Sc4VP5 (Immm)

This crystal was built from Sc4TaN5 (Immm) by replacing N by P, then replacing Ta by V.

How was it computed?
We optimised the atoms and lattice with plane-wave r2SCAN in VASP, keeping the symmetry. For comparison we relaxed it with PBEsol (VASP) and the machine-learned potential SevenNet-l3i5.

Computing times, on virtual CPUs of a shared Intel Xeon server
Method | k-points | One run
r2SCAN (VASP) | 8×8×8 | not given
r2SCAN (GPAW) | 8×8×8 | 94 min on 8 CPUs
PBEsol (VASP) | 8×8×8 | not given
SevenNet-l3i5 | n/a | under 1 s on 1 CPU
PBEsol+DMFT (w2dynamics) | 10×10×10 | not given
One run is the wall time to compute the 10-atom cell from scratch, at fixed geometry with those k-points, plus any analysis of its bands, orbitals and charges, which differs between methods. DMFT's k-points and times are for primitive cells, which can have fewer atoms, and one run covers its bands and all the iterations of its loop.

r2SCAN tends to overstate a metal's moments. The formation energy's elemental references include orthorhombic P. The density of states is a broadened average over interpolated bands, and can be 20% or more from the value at the Fermi level itself. The spins were started parallel, and another order may lie lower.

Where are the atoms?
The crystal is orthorhombic (Immm). Its primitive cell in POSCAR format:
Sc4VP5
1.0
-3.7294 0 0
0 5.251 0
1.8647 -2.6255 -9.2178
P Sc V
5 4 1
Direct
0 0.5 0
0.4073 0.9073 0.8147
0.5927 0.0927 0.1853
0.2006 0.7006 0.4011
0.7994 0.2994 0.5989
0.8036 0.8036 0.6072
0.1964 0.1964 0.3928
0.5991 0.5991 0.1982
0.4009 0.4009 0.8018
0 0 0

What is known of its stability?
At 0 K, SevenNet-l3i5 finds no imaginary vibration in a supercell of 80 atoms.

What does the calculation predict?
Property | r2SCAN | PBEsol | SevenNet-l3i5
Formation energy (eV/atom) | −1.453 | −1.304 | −1.280
Spin moment per atom (μB) | 0.19 | 0.11 | n/a
Volume per atom (Å³) | 18.05 | 17.13 | 17.97
Bulk modulus (GPa) | n/a | n/a | 96
Density of states at E_F (states/eV per atom) | 0.27 | 0.46 | n/a

It has no band gap in r2SCAN, and the states at the Fermi level are mainly V d. r2SCAN-L in the program VASP has no result, as it failed a test of convergence. Dynamical mean-field theory (PBEsol+DMFT in w2dynamics; U = 4.9 eV and J = 0.64 eV on V d; a static U of 2 eV on P p) describes the paramagnet at 600 K. Such results depend on U and J, and some true Mott insulators stay metals. The paramagnet is a metal whose quasiparticles are damped, so its mass enhancement is rough. It has a mass enhancement of 2.6 and unscreened d moments of up to 1.7 μB.